Relaxed structures: Hf2CrIn

In Hf2CrIn, one In atom in 8 was replaced by Cd or Sn. All runs used one cell of 32 atoms, in which the atoms and the lattice relaxed.

Hf2CrIn (P4/mmm), relaxed in PBEsol:
{"group": "P4/mmm", "cell": {"a": 3.252, "c": 7.008}, "sites": [["Cr", "1c", 0.5, 0.5, 0], ["Hf", "2g", 0, 0, 0.2124], ["In", "1d", 0.5, 0.5, 0.5]]}

Hf2CrIn (P4/mmm), relaxed in HSE06:
{"group": "P4/mmm", "cell": {"a": 3.346, "c": 6.828}, "sites": [["Cr", "1c", 0.5, 0.5, 0], ["Hf", "2g", 0, 0, 0.2142], ["In", "1d", 0.5, 0.5, 0.5]]}

Hf2CrIn (P4/mmm), relaxed in HISS:
{"group": "P4/mmm", "cell": {"a": 3.352, "c": 6.779}, "sites": [["Cr", "1c", 0.5, 0.5, 0], ["Hf", "2g", 0, 0, 0.215], ["In", "1d", 0.5, 0.5, 0.5]]}

Cd substituting for In in Hf2CrIn (P4/mmm), 1 in 8, relaxed in r2SCAN:
{"group": "I4/mmm", "cell": {"a": 9.385, "c": 13.768}, "sites": [["Cd", "2a", 0, 0, 0], ["Cr", "4d", 0, 0.5, 0.25], ["Cr", "4e", 0, 0, 0.2532], ["Cr", "8f", 0.25, 0.25, 0.25], ["Hf", "16n", 0, 0.2483, 0.143], ["Hf", "16n", 0, 0.2504, 0.3581], ["In", "2b", 0, 0, 0.5], ["In", "4c", 0, 0.5, 0], ["In", "8h", 0.2481, 0.2481, 0]]}

Cd substituting for In in Hf2CrIn (P4/mmm), 1 in 8, relaxed in PBEsol:
{"group": "I4/mmm", "cell": {"a": 9.2, "c": 13.997}, "sites": [["Cd", "2a", 0, 0, 0], ["Cr", "4d", 0, 0.5, 0.25], ["Cr", "4e", 0, 0, 0.2522], ["Cr", "8f", 0.25, 0.25, 0.25], ["Hf", "16n", 0, 0.2484, 0.144], ["Hf", "16n", 0, 0.2505, 0.3567], ["In", "2b", 0, 0, 0.5], ["In", "4c", 0, 0.5, 0], ["In", "8h", 0.2482, 0.2482, 0]]}

Cd substituting for In in Hf2CrIn (P4/mmm), 1 in 8, relaxed in HSE06:
{"group": "I4/mmm", "cell": {"a": 9.448, "c": 13.7}, "sites": [["Cd", "2a", 0, 0, 0], ["Cr", "4d", 0, 0.5, 0.25], ["Cr", "4e", 0, 0, 0.2545], ["Cr", "8f", 0.25, 0.25, 0.25], ["Hf", "16n", 0, 0.2485, 0.1441], ["Hf", "16n", 0, 0.2502, 0.3576], ["In", "2b", 0, 0, 0.5], ["In", "4c", 0, 0.5, 0], ["In", "8h", 0.2479, 0.2479, 0]]}

Cd substituting for In in Hf2CrIn (P4/mmm), 1 in 8, relaxed in HISS:
{"group": "I4/mmm", "cell": {"a": 9.467, "c": 13.602}, "sites": [["Cd", "2a", 0, 0, 0], ["Cr", "4d", 0, 0.5, 0.25], ["Cr", "4e", 0, 0, 0.2541], ["Cr", "8f", 0.25, 0.25, 0.25], ["Hf", "16n", 0, 0.2484, 0.1437], ["Hf", "16n", 0, 0.2502, 0.358], ["In", "2b", 0, 0, 0.5], ["In", "4c", 0, 0.5, 0], ["In", "8h", 0.248, 0.248, 0]]}

Sn substituting for In in Hf2CrIn (P4/mmm), 1 in 8, relaxed in r2SCAN:
{"group": "I4/mmm", "cell": {"a": 9.424, "c": 13.647}, "sites": [["Cr", "4d", 0, 0.5, 0.25], ["Cr", "4e", 0, 0, 0.247], ["Cr", "8f", 0.25, 0.25, 0.25], ["Hf", "16n", 0, 0.2498, 0.3566], ["Hf", "16n", 0, 0.2508, 0.1405], ["In", "2b", 0, 0, 0.5], ["In", "4c", 0, 0.5, 0], ["In", "8h", 0.2463, 0.2463, 0.5], ["Sn", "2a", 0, 0, 0]]}

Sn substituting for In in Hf2CrIn (P4/mmm), 1 in 8, relaxed in PBEsol:
{"group": "I4/mmm", "cell": {"a": 9.209, "c": 13.979}, "sites": [["Cr", "4d", 0, 0.5, 0.25], ["Cr", "4e", 0, 0, 0.2482], ["Cr", "8f", 0.25, 0.25, 0.25], ["Hf", "16n", 0, 0.2497, 0.3551], ["Hf", "16n", 0, 0.2506, 0.1427], ["In", "2b", 0, 0, 0.5], ["In", "4c", 0, 0.5, 0], ["In", "8h", 0.2465, 0.2465, 0.5], ["Sn", "2a", 0, 0, 0]]}

Sn substituting for In in Hf2CrIn (P4/mmm), 1 in 8, relaxed in HSE06:
{"group": "I4/mmm", "cell": {"a": 9.482, "c": 13.585}, "sites": [["Cr", "4d", 0, 0.5, 0.25], ["Cr", "4e", 0, 0, 0.246], ["Cr", "8f", 0.25, 0.25, 0.25], ["Hf", "16n", 0, 0.2499, 0.3559], ["Hf", "16n", 0, 0.2511, 0.1408], ["In", "2b", 0, 0, 0.5], ["In", "4c", 0, 0.5, 0], ["In", "8h", 0.2462, 0.2462, 0.5], ["Sn", "2a", 0, 0, 0]]}

Sn substituting for In in Hf2CrIn (P4/mmm), 1 in 8, relaxed in HISS:
{"group": "I4/mmm", "cell": {"a": 9.5, "c": 13.47}, "sites": [["Cr", "4d", 0, 0.5, 0.25], ["Cr", "4e", 0, 0, 0.2464], ["Cr", "8f", 0.25, 0.25, 0.25], ["Hf", "16n", 0, 0.2499, 0.3566], ["Hf", "16n", 0, 0.251, 0.1403], ["In", "2b", 0, 0, 0.5], ["In", "4c", 0, 0.5, 0], ["In", "8h", 0.2462, 0.2462, 0.5], ["Sn", "2a", 0, 0, 0]]}
